Crystal record: TiAgZn6 (P4/mmm)

The starting structure is a calculated one from the Alexandria database (agm005753356).

How was it computed?
VASP relaxed the cell in r2SCAN, with PBE PAW potentials (Ti_sv, Zn, Ag), a 500 eV cutoff, Gaussian smearing of 0.1 eV. That geometry also served for the hybrid HSE06 (VASP). A copy was also relaxed with PBEsol (GPAW) and the machine-learned potential PET-MAD-S 1.6.

Computing times, on virtual CPUs of a shared AMD EPYC server
Method | k-points | One run
r2SCAN (VASP) | 9×9×5 | not given
r2SCAN (GPAW) | 9×9×5 | 2.6 min on 8 CPUs
PBEsol (GPAW) | 9×9×5 | 2.9 min on 2 CPUs
HSE06 (VASP) | 8×8×4 | not given
PET-MAD-S 1.6 | n/a | under 1 s on 1 CPU
One run is the wall time to compute the 8-atom cell from scratch, at fixed geometry with those k-points, plus any analysis of its bands, orbitals and charges, which differs between methods. HSE06 (VASP) takes its exact exchange from every second k-point along each axis.

HSE06 tends to make a metal's bands too wide and its moments too large, so a GGA is often nearer to measurement. The density of states is a broadened average over interpolated bands, and can be 20% or more from the value at the Fermi level itself.

What does the calculation predict?
Method | Formation energy (eV/atom) | Volume per atom (Å³) | Bulk modulus (GPa) | Density of states at E_F (states/eV per atom)
r2SCAN | −0.107 | 14.76 | n/a | 0.34
HSE06 | n/a | n/a | n/a | 0.26
PBEsol | −0.118 | 14.42 | n/a | 0.36
PET-MAD-S 1.6 | −0.133 | 14.78 | 94 | n/a

It has no band gap in r2SCAN, and the states at the Fermi level are mainly Ti d and Zn p. It has none in HSE06 either.

What is known of its stability?
At 0 K, PET-MAD-S 1.6 finds no imaginary vibration in a supercell of 32 atoms.

Where are the atoms?
The crystal is tetragonal (P4/mmm). Its primitive cell in extended XYZ format, in Å:
8
Lattice="4.0832 0 0 0 4.0832 0 0 0 7.0829" pbc="T T T"
Ti 0 0 0
Zn 2.042 2.042 0
Zn 2.042 2.042 3.541
Zn 0 2.042 1.763
Zn 0 2.042 5.32
Zn 2.042 0 1.763
Zn 2.042 0 5.32
Ag 0 0 3.541